Relaxed structures: TiPtGe

In TiPtGe, every Pt atom was replaced by Ni or Pd. Each began in the structure of TiPtGe, and the atoms and the lattice relaxed within its symmetry.

TiPdGe (F-43m), relaxed in r2SCAN+rVV10 (VASP):
{"group": "F-43m", "cell": {"a": 5.908}, "sites": [["Ge", "4b", 0, 0, 0.5], ["Pd", "4c", 0.25, 0.25, 0.25], ["Ti", "4a", 0, 0, 0]]}

TiPdGe (F-43m), relaxed in optB88-vdW (CP2K):
{"group": "F-43m", "cell": {"a": 5.98}, "sites": [["Ge", "4b", 0, 0, 0.5], ["Pd", "4c", 0.25, 0.25, 0.25], ["Ti", "4a", 0, 0, 0]]}

TiNiGe (F-43m), held on the lattice of TiPtGe, spin-polarized, relaxed in r2SCAN+rVV10 (VASP):
{"group": "F-43m", "cell": {"a": 5.938}, "sites": [["Ge", "4b", 0, 0, 0.5], ["Ni", "4c", 0.25, 0.25, 0.25], ["Ti", "4a", 0, 0, 0]]}
